Crystal record: Ti3Cu2Ga3 (P-62m)

This crystal was derived from Ti3Rh2In3 (P-62m) by replacing Rh by Ru, then replacing In by Ga, then replacing Ru by Cu.

How was it computed?
Structure relaxed by r2SCAN in the program VASP. Also run on that structure: the hybrid HSE06 (VASP). Relaxed separately: PBEsol (GPAW) and the machine-learned potential MACE-MPA-0.

Computing times, on virtual CPUs of a shared AMD EPYC server
Method | k-points | One run
r2SCAN (VASP) | 7×7×13 | not given
r2SCAN (GPAW) | 7×7×13 | 2.7 min on 8 CPUs
PBEsol (GPAW) | 7×7×13 | 2 min on 4 CPUs
SCAN (VASP) | 7×7×13 | not given
MS1 (VASP) | 7×7×13 | not given
HSE06 (VASP) | 6×6×10 | not given
MACE-MPA-0 | n/a | under 1 s on 1 CPU
One run is the wall time to compute the 8-atom cell from scratch, at fixed geometry with those k-points, plus any analysis of its bands, orbitals and charges, which differs between methods. HSE06 (VASP) takes its exact exchange from every second k-point along each axis.

A machine-learned potential finds that this structure, once disturbed, distorts and gains at least 9 meV per atom. HSE06 tends to make a metal's bands too wide and its moments too large, so a GGA is often nearer to measurement. The density of states is a broadened average over interpolated bands, and can be 20% or more from the value at the Fermi level itself.

What does the calculation predict?
Property | Method and value
Formation energy (eV/atom) | r2SCAN gives −0.327, PBEsol gives −0.333, MACE-MPA-0 gives −0.276
Volume per atom (Å³) | r2SCAN gives 14.91, PBEsol gives 14.69, MACE-MPA-0 gives 15.09
Bulk modulus (GPa) | MACE-MPA-0 gives 112
Density of states at E_F (states/eV per atom) | r2SCAN gives 0.69, HSE06 gives 0.33, PBEsol gives 0.77

It has no band gap in r2SCAN, and the states at the Fermi level are mainly Ti d. It has none in HSE06 either.

What is known of its stability?
At 0 K, MACE-MPA-0 finds it unstable, with imaginary vibration in a supercell of 16 atoms (down to 66i cm⁻¹).

Where are the atoms?
data_Ti3Cu2Ga3
_symmetry_space_group_name_H-M 'P-62m'
_symmetry_Int_Tables_number 189
_cell_length_a 6.735
_cell_length_b 6.735
_cell_length_c 3.036
_cell_angle_alpha 90
_cell_angle_beta 90
_cell_angle_gamma 120
loop_
_atom_site_label
_atom_site_fract_x
_atom_site_fract_y
_atom_site_fract_z
Ti1 0 0.6004 0
Cu1 0.3333 0.6667 0.5
Ga1 0 0.2402 0.5